Relaxed structures: LuAuOS

In LuAuOS, every Au atom was replaced by Cu, Ag, In or Hg. Each began in the structure of LuAuOS, and the atoms and the lattice relaxed within its symmetry.

LuAuOS (Cmme), relaxed in r2SCAN:
{"group": "Cmme", "cell": {"a": 5.471, "b": 5.5, "c": 9.068}, "sites": [["Au", "4e", 0.25, 0.25, 0], ["Lu", "4g", 0, 0.25, 0.6173], ["O", "4b", 0.25, 0, 0.5], ["S", "4g", 0, 0.25, 0.2193]]}

LuAuOS (Cmme), relaxed in r2SCAN+D3(BJ):
{"group": "Cmme", "cell": {"a": 5.45, "b": 5.473, "c": 8.997}, "sites": [["Au", "4e", 0.25, 0.25, 0], ["Lu", "4g", 0, 0.25, 0.6185], ["O", "4b", 0.25, 0, 0.5], ["S", "4g", 0, 0.25, 0.2203]]}

LuCuOS (Cmme), relaxed in PBEsol:
{"group": "Cmme", "cell": {"a": 5.283, "b": 5.29, "c": 8.626}, "sites": [["Cu", "4c", 0, 0, 0], ["Lu", "4g", 0, 0.25, 0.6285], ["O", "4b", 0.25, 0, 0.5], ["S", "4g", 0, 0.25, 0.1998]]}

LuCuOS (Cmme), relaxed in r2SCAN+D3(BJ):
{"group": "Cmme", "cell": {"a": 5.293, "b": 5.294, "c": 8.683}, "sites": [["Cu", "4c", 0, 0, 0], ["Lu", "4g", 0, 0.25, 0.6278], ["O", "4b", 0.25, 0, 0.5], ["S", "4g", 0, 0.25, 0.1993]]}

LuCuOS (Cmme), relaxed in HSE06:
{"group": "Cmme", "cell": {"a": 5.354, "b": 5.356, "c": 8.791}, "sites": [["Cu", "4c", 0, 0, 0], ["Lu", "4g", 0, 0.25, 0.6247], ["O", "4b", 0.25, 0, 0.5], ["S", "4g", 0, 0.25, 0.1982]]}

LuAgOS (Cmme), unstable to distortion according to a learned potential, relaxed in PBEsol:
{"group": "Cmme", "cell": {"a": 5.386, "b": 5.402, "c": 9.111}, "sites": [["Ag", "4c", 0, 0, 0], ["Lu", "4g", 0, 0.25, 0.6184], ["O", "4b", 0.25, 0, 0.5], ["S", "4g", 0, 0.25, 0.2196]]}

LuAgOS (Cmme), unstable to distortion according to a learned potential, relaxed in r2SCAN+D3(BJ):
{"group": "Cmme", "cell": {"a": 5.391, "b": 5.407, "c": 9.212}, "sites": [["Ag", "4c", 0, 0, 0], ["Lu", "4g", 0, 0.25, 0.6172], ["O", "4b", 0.25, 0, 0.5], ["S", "4g", 0, 0.25, 0.22]]}

LuAgOS (Cmme), unstable to distortion according to a learned potential, relaxed in HSE06:
{"group": "Cmme", "cell": {"a": 5.453, "b": 5.466, "c": 9.271}, "sites": [["Ag", "4c", 0, 0, 0], ["Lu", "4g", 0, 0.25, 0.6151], ["O", "4b", 0.25, 0, 0.5], ["S", "4g", 0, 0.25, 0.2176]]}

LuInOS (Cmme), unstable to distortion according to a learned potential, relaxed in PBEsol:
{"group": "Cmme", "cell": {"a": 5.445, "b": 5.456, "c": 10.074}, "sites": [["In", "4c", 0, 0, 0], ["Lu", "4g", 0, 0.25, 0.6046], ["O", "4b", 0.25, 0, 0.5], ["S", "4g", 0, 0.25, 0.2448]]}

LuInOS (Cmme), unstable to distortion according to a learned potential, relaxed in r2SCAN+D3(BJ):
{"group": "Cmme", "cell": {"a": 5.454, "b": 5.459, "c": 10.148}, "sites": [["In", "4c", 0, 0, 0], ["Lu", "4g", 0, 0.25, 0.6041], ["O", "4b", 0.25, 0, 0.5], ["S", "4g", 0, 0.25, 0.2435]]}

LuInOS (Cmme), unstable to distortion according to a learned potential, relaxed in HSE06:
{"group": "Cmme", "cell": {"a": 5.483, "b": 5.511, "c": 10.226}, "sites": [["In", "4c", 0, 0, 0], ["Lu", "4g", 0, 0.25, 0.6025], ["O", "4b", 0.25, 0, 0.5], ["S", "4g", 0, 0.25, 0.2408]]}

LuHgOS (Cmme), unstable to distortion according to a learned potential, relaxed in PBEsol:
{"group": "Cmme", "cell": {"a": 5.409, "b": 5.415, "c": 9.943}, "sites": [["Hg", "4e", 0.25, 0.25, 0], ["Lu", "4g", 0, 0.25, 0.6081], ["O", "4b", 0.25, 0, 0.5], ["S", "4g", 0, 0.25, 0.2477]]}

LuHgOS (Cmme), unstable to distortion according to a learned potential, relaxed in r2SCAN+D3(BJ):
{"group": "Cmme", "cell": {"a": 5.424, "b": 5.429, "c": 10.051}, "sites": [["Hg", "4c", 0, 0, 0], ["Lu", "4g", 0, 0.25, 0.607], ["O", "4b", 0.25, 0, 0.5], ["S", "4g", 0, 0.25, 0.2478]]}

LuHgOS (Cmme), unstable to distortion according to a learned potential, relaxed in HSE06:
{"group": "Cmme", "cell": {"a": 5.467, "b": 5.477, "c": 10.117}, "sites": [["Hg", "4e", 0.25, 0.25, 0], ["Lu", "4g", 0, 0.25, 0.6051], ["O", "4b", 0.25, 0, 0.5], ["S", "4g", 0, 0.25, 0.2447]]}

LuAgOS (Cmme), held on the lattice of LuAuOS, relaxed in r2SCAN:
{"group": "Cmme", "cell": {"a": 5.47, "b": 5.5, "c": 9.069}, "sites": [["Ag", "4e", 0.25, 0.25, 0], ["Lu", "4g", 0, 0.25, 0.6158], ["O", "4b", 0.25, 0, 0.5], ["S", "4g", 0, 0.25, 0.2205]]}

LuAgOS (Cmme), held on the lattice of LuAuOS, relaxed in PBEsol:
{"group": "Cmme", "cell": {"a": 5.449, "b": 5.458, "c": 8.923}, "sites": [["Ag", "4e", 0.25, 0.25, 0], ["Lu", "4g", 0, 0.25, 0.6181], ["O", "4b", 0.25, 0, 0.5], ["S", "4g", 0, 0.25, 0.2207]]}

LuAgOS (Cmme), held on the lattice of LuAuOS, relaxed in r2SCAN+D3(BJ):
{"group": "Cmme", "cell": {"a": 5.45, "b": 5.473, "c": 8.997}, "sites": [["Ag", "4e", 0.25, 0.25, 0], ["Lu", "4g", 0, 0.25, 0.617], ["O", "4b", 0.25, 0, 0.5], ["S", "4g", 0, 0.25, 0.2213]]}

LuAgOS (Cmme), held on the lattice of LuAuOS, relaxed in HSE06:
{"group": "Cmme", "cell": {"a": 5.505, "b": 5.531, "c": 9.047}, "sites": [["Ag", "4e", 0.25, 0.25, 0], ["Lu", "4g", 0, 0.25, 0.6149], ["O", "4b", 0.25, 0, 0.5], ["S", "4g", 0, 0.25, 0.2191]]}
